Relaxed structures: Al

Biaxial strain was applied to pure Al in the (0001) plane. Positive strain is tensile. The atoms and the rest of the lattice relaxed, so that the only stress is the imposed one.

Al (P63/mmc), relaxed in rVV10 (VASP):
{"group": "P6_3/mmc", "cell": {"a": 2.834, "c": 4.739}, "sites": [["Al", "2d", "1/3", "2/3", 0.75]]}

Al (P63/mmc), -1% biaxial strain in the (0001) plane, relaxed in PBEsol (GPAW):
{"group": "P6_3/mmc", "cell": {"a": 2.799, "c": 4.8}, "sites": [["Al", "2d", "1/3", "2/3", 0.75]]}

Al (P63/mmc), -1% biaxial strain in the (0001) plane, relaxed in rVV10 (VASP):
{"group": "P6_3/mmc", "cell": {"a": 2.805, "c": 4.813}, "sites": [["Al", "2d", "1/3", "2/3", 0.75]]}

Al (P63/mmc), -1% biaxial strain in the (0001) plane, relaxed in r2SCAN (VASP):
{"group": "P6_3/mmc", "cell": {"a": 2.78, "c": 4.693}, "sites": [["Al", "2d", "1/3", "2/3", 0.75]]}

Al (P63/mmc), -1% biaxial strain in the (0001) plane, relaxed in PBE (CP2K):
{"group": "P6_3/mmc", "cell": {"a": 2.808, "c": 4.812}, "sites": [["Al", "2d", "1/3", "2/3", 0.75]]}

Al (P63/mmc), -0.5% biaxial strain in the (0001) plane, relaxed in PBEsol (GPAW):
{"group": "P6_3/mmc", "cell": {"a": 2.813, "c": 4.754}, "sites": [["Al", "2d", "1/3", "2/3", 0.75]]}

Al (P63/mmc), -0.5% biaxial strain in the (0001) plane, relaxed in rVV10 (VASP):
{"group": "P6_3/mmc", "cell": {"a": 2.82, "c": 4.771}, "sites": [["Al", "2d", "1/3", "2/3", 0.75]]}

Al (P63/mmc), -0.5% biaxial strain in the (0001) plane, relaxed in r2SCAN (VASP):
{"group": "P6_3/mmc", "cell": {"a": 2.794, "c": 4.67}, "sites": [["Al", "2d", "1/3", "2/3", 0.75]]}

Al (P63/mmc), -0.5% biaxial strain in the (0001) plane, relaxed in PBE (CP2K):
{"group": "P6_3/mmc", "cell": {"a": 2.822, "c": 4.786}, "sites": [["Al", "2d", "1/3", "2/3", 0.75]]}

Al (P63/mmc), +0.5% biaxial strain in the (0001) plane, relaxed in PBEsol (GPAW):
{"group": "P6_3/mmc", "cell": {"a": 2.841, "c": 4.71}, "sites": [["Al", "2d", "1/3", "2/3", 0.75]]}

Al (P63/mmc), +0.5% biaxial strain in the (0001) plane, relaxed in rVV10 (VASP):
{"group": "P6_3/mmc", "cell": {"a": 2.848, "c": 4.724}, "sites": [["Al", "2d", "1/3", "2/3", 0.75]]}

Al (P63/mmc), +0.5% biaxial strain in the (0001) plane, relaxed in r2SCAN (VASP):
{"group": "P6_3/mmc", "cell": {"a": 2.822, "c": 4.651}, "sites": [["Al", "2d", "1/3", "2/3", 0.75]]}

Al (P63/mmc), +0.5% biaxial strain in the (0001) plane, relaxed in PBE (CP2K):
{"group": "P6_3/mmc", "cell": {"a": 2.851, "c": 4.739}, "sites": [["Al", "2d", "1/3", "2/3", 0.75]]}

Al (P63/mmc), +1% biaxial strain in the (0001) plane, relaxed in PBEsol (GPAW):
{"group": "P6_3/mmc", "cell": {"a": 2.856, "c": 4.685}, "sites": [["Al", "2d", "1/3", "2/3", 0.75]]}

Al (P63/mmc), +1% biaxial strain in the (0001) plane, relaxed in rVV10 (VASP):
{"group": "P6_3/mmc", "cell": {"a": 2.862, "c": 4.698}, "sites": [["Al", "2d", "1/3", "2/3", 0.75]]}

Al (P63/mmc), +1% biaxial strain in the (0001) plane, relaxed in r2SCAN (VASP):
{"group": "P6_3/mmc", "cell": {"a": 2.836, "c": 4.63}, "sites": [["Al", "2d", "1/3", "2/3", 0.75]]}

Al (P63/mmc), +1% biaxial strain in the (0001) plane, other dimensions held, relaxed in PBEsol (GPAW):
{"group": "P6_3/mmc", "cell": {"a": 2.856, "c": 4.725}, "sites": [["Al", "2d", "1/3", "2/3", 0.75]]}

Al (P63/mmc), +1% biaxial strain in the (0001) plane, other dimensions held, relaxed in rVV10 (VASP):
{"group": "P6_3/mmc", "cell": {"a": 2.862, "c": 4.739}, "sites": [["Al", "2d", "1/3", "2/3", 0.75]]}

Al (P63/mmc), +1% biaxial strain in the (0001) plane, other dimensions held, relaxed in r2SCAN (VASP):
{"group": "P6_3/mmc", "cell": {"a": 2.836, "c": 4.666}, "sites": [["Al", "2d", "1/3", "2/3", 0.75]]}

Al (P63/mmc), +1% biaxial strain in the (0001) plane, other dimensions held, relaxed in PBE (CP2K):
{"group": "P6_3/mmc", "cell": {"a": 2.865, "c": 4.759}, "sites": [["Al", "2d", "1/3", "2/3", 0.75]]}
